TaMoAs2 (P21/m)

TaMoAs2 was built from NbMoAs2 (P21/m; itself made from MoAs by substitution) by replacing Nb by Ta.

The geometry is from PBE (VASP, 450 eV cutoff) under symmetry constraints. Values from the machine-learned potential PET-MAD-S 1.6 follow a separate relaxation.

Computing times, on virtual CPUs of a shared server
Method | k-points | One run
PBE (VASP) | 6×11×6 | 2.4 min on 2 CPUs
TPSS (VASP) | 6×11×6 | 2.5 min on 6 CPUs
PET-MAD-S 1.6 | n/a | under 1 s on 1 CPU
One run is the wall time to compute the 8-atom cell from scratch, at fixed geometry with those k-points, plus any analysis of its bands, orbitals and charges, which differs between methods.

The density of states is a broadened average over interpolated bands, and can be 20% or more from the value at the Fermi level itself. The k-mesh alone can make changes of about 3% in the density of states, so its trend here is hardly resolved.

The crystal is monoclinic (P21/m). Its primitive cell in extended XYZ format, in Å:
8
Lattice="6.1135 0 -0.0346 0 3.4545 0 -0.0365 0 6.5288" pbc="T T T"
As 4.277 0.864 0.461
As 1.8 2.591 6.033
As 1.105 0.864 2.822
As 4.972 2.591 3.673
Ta 3.103 0.864 4.449
Ta 2.974 2.591 2.045
Mo 0.001 0.864 5.321
Mo 6.076 2.591 1.173

At 0 K, PET-MAD-S 1.6 finds no imaginary vibration in a supercell of 16 atoms.

Property | Method and value
Formation energy (eV/atom) | PBE gives −0.344, PET-MAD-S 1.6 gives −0.420
Volume per atom (Å³) | PBE gives 17.23, PET-MAD-S 1.6 gives 17.08
Bulk modulus (GPa) | PET-MAD-S 1.6 gives 137
Density of states within 0.4 eV of E_F (states/eV per atom) | PBE gives 0.56

It has no band gap in PBE, and the states at the Fermi level are mainly Mo d and Ta d.